Relaxed structures: TaPbSe2

Shear strain was applied to TaPbSe2 between [0001] and [1-100]. The strain is the decrease of the right angle between them, in hundredths of a radian. Only the atoms relaxed in the strained cells.

TaPbSe2 (P-6m2), +2.25% shear strain between [0001] and [1-100], relaxed in PBE (VASP):
{"group": "Cm", "cell": {"a": 6.031, "b": 3.482, "c": 9.51, "beta": 91.29}, "sites": [["Pb", "2a", 0.3336, 0, 0], ["Se", "2a", 0.3272, 0, 0.3251], ["Se", "2a", 0.3393, 0, 0.6749], ["Ta", "2a", 0.4999, 0.5, 0.5]]}

TaPbSe2 (P-6m2), +4.5% shear strain between [0001] and [1-100], relaxed in PBE (VASP):
{"group": "Cm", "cell": {"a": 6.032, "b": 3.482, "c": 9.512, "beta": 92.58}, "sites": [["Pb", "2a", 0.3331, 0, 0], ["Se", "2a", 0.3213, 0, 0.325], ["Se", "2a", 0.3455, 0, 0.675], ["Ta", "2a", 0.0001, 0, 0.5]]}

TaPbSe2 (P-6m2), +6.75% shear strain between [0001] and [1-100], relaxed in PBE (VASP):
{"group": "Cm", "cell": {"a": 6.034, "b": 3.482, "c": 9.515, "beta": 93.87}, "sites": [["Pb", "2a", 0.3337, 0, 0], ["Se", "2a", 0.3151, 0, 0.3248], ["Se", "2a", 0.3513, 0, 0.6752], ["Ta", "2a", 0.4998, 0.5, 0.5]]}
